Relaxed structures: Sr2HfTiO6

In Sr2HfTiO6, every Ti atom was replaced by Mn or Sn. Each began in the structure of Sr2HfTiO6, and the atoms and the lattice relaxed within its symmetry.

Sr2HfMnO6 (P4/mmm), held on the lattice of Sr2HfTiO6, spin-polarized, relaxed in PBE (VASP):
{"group": "P4/mmm", "cell": {"a": 4.059, "c": 8.049}, "sites": [["Hf", "1c", 0.5, 0.5, 0], ["Mn", "1d", 0.5, 0.5, 0.5], ["O", "2e", 0, 0.5, 0.5], ["O", "2f", 0, 0.5, 0], ["O", "2h", 0.5, 0.5, 0.2643], ["Sr", "2g", 0, 0, 0.2699]]}
